Relaxed structures: Pd2B

Films of Pd2B with (001) faces were cut to different thicknesses. Each has the bulk's composition, and bare surfaces. The in-plane lattice was held at the bulk's, and all atoms relaxed.

Pd2B (Pnnm), relaxed in r2SCAN+SOC:
{"group": "Pnnm", "cell": {"a": 4.699, "b": 5.145, "c": 3.148}, "sites": [["B", "2a", 0, 0, 0], ["Pd", "4g", 0.2451, 0.8438, 0.5]]}

The (001) surface of Pd2B (Pnnm), 4.7 Å film, relaxed in r2SCAN:
9
Lattice="4.699 0 0 0 5.1457 0 0 0 16.1168" pbc="T T F"
B 0 0 6.585
Pd 1.074 1.726 6.565
Pd 3.626 3.42 6.565
Pd 3.466 0.795 8.058
B 2.35 2.573 8.058
Pd 1.233 4.35 8.058
B 0 0 9.532
Pd 1.074 1.726 9.552
Pd 3.626 3.42 9.552

The (001) surface of Pd2B (Pnnm), 4.7 Å film, relaxed in PBEsol:
9
Lattice="4.6924 0 0 0 5.09 0 0 0 16.1168" pbc="T T F"
B 0 0 6.587
Pd 1.075 1.719 6.581
Pd 3.617 3.371 6.581
Pd 3.464 0.784 8.058
B 2.346 2.545 8.058
Pd 1.229 4.306 8.058
B 0 0 9.53
Pd 1.075 1.719 9.535
Pd 3.617 3.371 9.535

The (001) surface of Pd2B (Pnnm), 4.7 Å film, relaxed in r2SCAN+SOC:
9
Lattice="4.6991 0 0 0 5.145 0 0 0 16.1168" pbc="T T F"
B 0 0 6.585
Pd 1.074 1.726 6.565
Pd 3.625 3.419 6.565
Pd 3.466 0.796 8.058
B 2.35 2.572 8.058
Pd 1.233 4.349 8.058
B 0 0 9.532
Pd 1.074 1.726 9.552
Pd 3.625 3.419 9.552

The (001) surface of Pd2B (Pnnm), 6.2 Å film, relaxed in r2SCAN:
12
Lattice="4.699 0 0 0 5.1457 0 0 0 17.6752" pbc="T T F"
B 0 0 6.583
Pd 1.073 1.739 6.584
Pd 3.626 3.407 6.584
Pd 3.496 0.788 8.041
B 2.35 2.573 8.013
Pd 1.203 4.358 8.041
Pd 1.146 1.785 9.635
Pd 3.553 3.36 9.635
B 0 0 9.662
Pd 3.423 0.834 11.091
B 2.35 2.573 11.092
Pd 1.276 4.311 11.091

The (001) surface of Pd2B (Pnnm), 6.2 Å film, relaxed in PBEsol:
12
Lattice="4.6924 0 0 0 5.09 0 0 0 17.6752" pbc="T T F"
B 0 0 6.581
Pd 1.071 1.732 6.62
Pd 3.622 3.358 6.62
Pd 3.485 0.773 8.039
B 2.346 2.545 8.041
Pd 1.208 4.317 8.039
B 0 0 9.635
Pd 1.138 1.772 9.637
Pd 3.554 3.318 9.637
Pd 3.417 0.813 11.055
B 2.346 2.545 11.094
Pd 1.276 4.277 11.055

The (001) surface of Pd2B (Pnnm), 6.2 Å film, relaxed in r2SCAN+SOC:
12
Lattice="4.6991 0 0 0 5.145 0 0 0 17.6752" pbc="T T F"
B 0 0 6.581
Pd 1.074 1.738 6.584
Pd 3.625 3.407 6.584
Pd 3.496 0.787 8.04
B 2.35 2.572 8.014
Pd 1.203 4.358 8.04
Pd 1.146 1.786 9.635
Pd 3.553 3.359 9.635
B 0 0 9.661
Pd 3.423 0.834 11.091
B 2.35 2.572 11.094
Pd 1.276 4.311 11.091

The (001) surface of Pd2B (Pnnm), 7.8 Å film, relaxed in r2SCAN:
15
Lattice="4.699 0 0 0 5.1457 0 0 0 19.2336" pbc="T T F"
B 0 0 6.562
Pd 1.084 1.732 6.56
Pd 3.615 3.413 6.56
Pd 3.511 0.796 8.039
B 2.35 2.573 8.006
Pd 1.188 4.35 8.039
B 0 0 9.617
Pd 1.197 1.782 9.617
Pd 3.502 3.363 9.617
Pd 3.511 0.796 11.195
B 2.35 2.573 11.227
Pd 1.188 4.35 11.195
B 0 0 12.671
Pd 1.084 1.732 12.674
Pd 3.615 3.413 12.674

The (001) surface of Pd2B (Pnnm), 7.8 Å film, relaxed in PBEsol:
15
Lattice="4.6924 0 0 0 5.09 0 0 0 19.2336" pbc="T T F"
B 0 0 6.573
Pd 1.08 1.725 6.599
Pd 3.613 3.365 6.599
B 2.346 2.545 8.029
Pd 3.5 0.781 8.05
Pd 1.193 4.309 8.05
B 0 0 9.617
Pd 1.181 1.77 9.617
Pd 3.512 3.32 9.617
Pd 3.5 0.781 11.184
B 2.346 2.545 11.205
Pd 1.193 4.309 11.184
Pd 1.08 1.725 12.635
Pd 3.613 3.365 12.635
B 0 0 12.66

The (001) surface of Pd2B (Pnnm), 7.8 Å film, relaxed in r2SCAN+SOC:
15
Lattice="4.6991 0 0 0 5.145 0 0 0 19.2336" pbc="T T F"
B 0 0 6.562
Pd 1.084 1.732 6.559
Pd 3.615 3.413 6.559
Pd 3.511 0.796 8.039
B 2.35 2.572 8.006
Pd 1.188 4.349 8.039
B 0 0 9.617
Pd 1.197 1.782 9.617
Pd 3.502 3.363 9.617
Pd 3.511 0.796 11.195
B 2.35 2.572 11.227
Pd 1.188 4.349 11.195
B 0 0 12.672
Pd 1.084 1.732 12.674
Pd 3.615 3.413 12.674
